Relaxed structures: CdSnO2

In CdSnO2, every Sn atom was replaced by Cu, Zn or Pb. Each began in the structure of CdSnO2, and the atoms and the lattice relaxed within its symmetry.

CdCuO2 (P21/m), held on the lattice of CdSnO2, relaxed in PBE+D3(BJ) (VASP):
{"group": "P2_1/m", "cell": {"a": 5.093, "b": 3.515, "c": 7.8, "beta": 100.01}, "sites": [["Cd", "2e", 0.2892, 0.25, 0.5966], ["Cu", "2e", 0.1721, 0.25, 0.1217], ["O", "2e", 0.073, 0.75, 0.103], ["O", "2e", 0.4427, 0.25, 0.3266]]}
